Computed properties of Pb8SSe7 (Pmmm)

This crystal was built from Ge8SSe7 (Pm; itself made from GeSe by substitution) by replacing Ge by Pb.

Structure relaxed by rev-vdW-DF2 in the program VASP. Also run on that structure: the hybrid HSE06 (VASP). Relaxed separately: r2SCAN+rVV10 (VASP).

Computing times, on virtual CPUs of a shared server
Method | k-points | One run
rev-vdW-DF2 (VASP) | 3×6×2 | 2.8 min on 8 CPUs
r2SCAN+rVV10 (VASP) | 3×6×2 | 2.8 min on 8 CPUs
HSE06 (VASP) | 2×4×1 | 4.3 min on 4 CPUs
One run is the wall time to compute the 16-atom cell from scratch, at fixed geometry with those k-points, plus any analysis of its bands, orbitals and charges, which differs between methods.

An atom moved by 1.1 Å as the cell relaxed, so its bonds may not be those that it was built with. Spin-orbit coupling is left out of the properties listed below, though the crystal holds Pb. The formation energy's elemental references include the S8 molecule.

The crystal is orthorhombic (Pmmm). Its primitive cell in POSCAR format:
Pb8SSe7
1.0
0 8.6799 0.0124
4.3388 0 0
0 0.0177 -12.3177
S Pb Se
1 8 7
Direct
0.625 0.5 0.375
0.125 0.5 0.1257
0.3757 0 0.875
0.382 0 0.375
0.125 0.5 0.6243
0.625 0.5 0.1292
0.8743 0 0.875
0.868 0 0.375
0.625 0.5 0.6208
0.125 0.5 0.875
0.3753 0 0.1256
0.8747 0 0.6244
0.625 0.5 0.875
0.8747 0 0.1256
0.3753 0 0.6244
0.125 0.5 0.375

The polar vibrations of monochalcogenides of Ge, Sn or Pb are sensitive to the pseudopotential, the basis and, with a narrow gap or none, the k-mesh. Under one functional, two programs can differ on them by tens of cm⁻¹, and even on whether the cell is stable, so a difference between methods needn't come from the functional. At 0 K, local-orbital LDA in the program SIESTA finds no imaginary vibration at the zone centre.

Band gap (eV): rev-vdW-DF2 gives 0.31, HSE06 gives 0.83, r2SCAN+rVV10 gives 0.53
Formation energy (eV/atom): rev-vdW-DF2 gives −0.579, r2SCAN+rVV10 gives −0.698
Volume per atom (Å³): rev-vdW-DF2 gives 28.99, r2SCAN+rVV10 gives 28.52

In rev-vdW-DF2 the gap is direct; the valence edge is mainly Se p and Pb s; the conduction edge is mainly Pb p.